Computed properties of NbRuCoIr (F-43m)

NbRuCoIr was derived from NbRuCoAl (F-43m) by replacing Al by Ir.

Method
r2SCAN: meta-GGA DFT (VASP), gave the structure
G0W0@PBE: many-body GW (VASP), at the r2SCAN geometry
PBEsol: plane-wave DFT (VASP), relaxed for itself

Computing times, on virtual CPUs of a shared Intel Xeon server
Method | k-points | One run
r2SCAN (VASP) | 10×10×10 | not given
r2SCAN (GPAW) | 10×10×10 | 2.3 min on 8 CPUs
PBEsol (VASP) | 10×10×10 | not given
MS-PBEl (VASP) | 10×10×10 | not given
LAK (VASP) | 10×10×10 | not given
HSE06 (VASP) | 8×8×8 | not given
G0W0@PBE (VASP) | 8×8×8 | not given
PBEsol+DMFT (w2dynamics) | 18×18×18 | not given
One run is the wall time to compute the 4-atom cell from scratch, at fixed geometry with those k-points, plus any analysis of its bands, orbitals and charges, which differs between methods. HSE06 (VASP) takes its exact exchange from every second k-point along each axis. G0W0@PBE (VASP) takes its exchange and screening from every second k-point along each axis. DMFT's k-points and times are for primitive cells, which can have fewer atoms, and one run covers its bands and all the iterations of its loop.

A machine-learned potential finds that this structure, once disturbed, distorts and gains at least 373 meV per atom. r2SCAN tends to overstate a metal's moments. The Fermi velocity is from interpolated bands, which at times puts it 10 to 20% too low. The density of states is a broadened average over interpolated bands, and can be 20% or more from the value at the Fermi level itself. Bulk NbRuCoIr was computed with parallel spins. At its relaxed geometry under PBEsol, the lower of two antiparallel starts ends within 15 meV per magnetic atom, so the true order is left open. That test may not hold for r2SCAN, which finds much larger moments.

Properties
Property | r2SCAN | G0W0@PBE | PBEsol
Formation energy (eV/atom) | 0.018 | n/a | 0.104
Spin moment per atom (μB) | 0.75 | n/a | 0.27
Volume per atom (Å³) | 14.52 | n/a | 13.91
Density of states at E_F (states/eV per atom) | 0.92 | 1.58 | 1.93
Highest phonon at Γ (cm⁻¹) | n/a | n/a | 161
Mean Fermi velocity (10⁵ m/s) | 3.4 | n/a | 2.0

It has no band gap in r2SCAN, and the states at the Fermi level are mainly Ir d, Co d and Ru d. It has none in HSE06 either. Dynamical mean-field theory (PBEsol+DMFT in w2dynamics; U = 7.3 eV and J = 0.88 eV on Co d; U = 3 eV and J = 0.48 eV on Nb d; U = 4.7 eV and J = 0.62 eV on Ru d) describes the paramagnet at 600 K. Such results depend on U and J. The paramagnet is a metal whose quasiparticles are damped, so its mass enhancement is rough. It has a mass enhancement of 1.7 and unscreened d moments of up to 0.9 μB.

Stability
At 0 K, r2SCAN finds it unstable against strain.

Structure
The crystal is cubic (F-43m). Its primitive cell in extended XYZ format, in Å:
4
Lattice="0 3.0737 3.0737 3.0737 0 3.0737 3.0737 3.0737 0" pbc="T T T"
Ir 3.074 3.074 3.074
Co 4.611 4.611 4.611
Nb 0 0 0
Ru 1.537 1.537 1.537